LiFeO2 (R3m)

This crystal was derived from LiTiO2 (R3m) by replacing Ti by Mn, then replacing Mn by Fe.

The geometry is from PBE (Quantum ESPRESSO, 40 Ry cutoff) under symmetry constraints. Single-point runs followed with r2SCAN+rVV10 (VASP). Values from the machine-learned potential MACE-MPA-0 follow a separate relaxation.

Computing times, on virtual CPUs of a shared server
Method | k-points | One run
PBE (Quantum ESPRESSO) | 15×15×15 | 2 min on 8 CPUs
r2SCAN+rVV10 (VASP) | 15×15×15 | not given
MACE-MPA-0 | n/a | under 1 s on 1 CPU
One run is the wall time to compute the 4-atom cell from scratch, at fixed geometry with those k-points, plus any analysis of its bands, orbitals and charges, which differs between methods.

A machine-learned potential finds that this structure, once disturbed, distorts and gains at least 72 meV per atom. Bulk LiFeO2 was computed with parallel spins. At its relaxed geometry under PBE, one antiparallel start ends about 90 meV per magnetic atom lower, so the moment, gap and stability given are not the ground state's.

The crystal is trigonal (R3m). Its primitive cell in POSCAR format:
LiFeO2
1.0
2.9509 0 0
-1.4755 -2.5556 0
0 1.7037 -5.1413
Li O Fe
1 2 1
Direct
0.1734 0.3468 0.5201
0.4053 0.8106 0.216
0.5892 0.1784 0.7676
0.9987 0.9975 0.9962

Band gap (eV): PBE gives 0.00, r2SCAN+rVV10 gives 0.69
Formation energy (eV/atom): PBE gives −1.469
Spin moment per atom (μB): PBE gives 1.22, r2SCAN+rVV10 gives 1.25
Volume per atom (Å³): PBE gives 9.69, MACE-MPA-0 gives 10.05

It has no band gap in PBE, and the states at the Fermi level are mainly Fe d and O p.

A sample of this composition has been made, with a cell that fits Fm-3m (Panagopoulos et al., 2024).

At 0 K, MACE-MPA-0 finds it unstable against strain.